Magnetic moments of TbRe2Fe10 (Immm)

The starting structure is Materials Project mp-1217861.

Method
VASP relaxed the atoms and the lattice in PBE, with PBE PAW potentials (Fe_pv, Tb_3, Re), a 520 eV cutoff, Gaussian smearing of 0.1 eV and 6×6×6 k-points along the computed cell's own vectors. The spins are collinear and spin–orbit coupling is left out, so no moment has an orbital part. An atom's moment is the part within a sphere round it, so the atoms' moments needn't add up to the cell's. In a test, such moments on V to Ni lay typically 0.2 to 0.4 μB from measured ordered moments. In a test, a search of spin orders like the one below ended with antiparallel spins for three in four known antiferromagnets, and with parallel ones for seven in eight ferromagnets.

Computing times, on virtual CPUs of a shared Intel Xeon server
Method | k-points | Work | Runs | Total CPU time
PBE (VASP) | 6×6×6 | 1 cell of 13 atoms, relaxed | 7 | 31 h
A total includes any relaxation, mostly from another method's geometry, and further runs for band edges, spin states, other properties or references, whose cells and meshes can differ.

The 4f electrons of Tb are frozen in the core, as in Tb³⁺, so no computed moment includes theirs. By Hund's rules the free ion has 9 μB, from spin and orbit together, and a crystal's field can lower that. The PBE formation energy is against the pure elements, each relaxed by the same method, and has no fitted corrections. In a test on known compounds, such values lay typically 0.05 eV per atom from measured enthalpies, and over 0.18 in one case of ten. It doesn't show whether the crystal is stable against other compounds.

Structure
The crystal is orthorhombic (Immm). Its 13-atom cell in fractional coordinates:
a, b, c = 6.476, 6.476, 6.476 Å; α, β, γ = 137.57°, 98.51°, 96.54°
Fe 0.7805 0.5 0.2805
Fe 0.2195 0.5 0.7195
Fe 0.7683 0.2683 0.5
Fe 0.2317 0.7317 0.5
Fe 0 0.5 0
Fe 0 0 0.5
Fe 0.5 0 0
Fe 0.5 0.5 0.5
Fe 0.3584 0 0.3584
Fe 0.6416 0 0.6416
Tb 0 0 0
Re 0.3588 0.3588 0
Re 0.6412 0.6412 0

Spin moments in μB, without the 4f electrons of Tb, in the same order of atoms:
PBE: 2.22 2.22 1.87 1.87 1.75 1.75 1.75 1.75 2.50 2.50 −0.28 −0.32 −0.32

Results
Net spin moment of the 13-atom cell, without the 4f electrons of Tb: PBE gives 19.02 μB
Formation energy: PBE gives −0.035 eV/atom
Volume: PBE gives 13.14 Å³ per atom

In PBE the state given has parallel spins, and no gap or one of under 0.1 eV. Its spins started with sizes of 3 μB on Fe. The crystal was first relaxed from a start with parallel spins, and one other pattern of signs was then tried at that geometry. The first state is the one given. The other had antiparallel spins that don't cancel, with a net moment of 14.80 μB for this cell, and lay 27 meV per atom of Fe above it. An order that wasn't tried may lie lower. The relaxation kept the symmetry of the atoms and their starting spins. Any distortions of under 0.02 Å were then averaged out.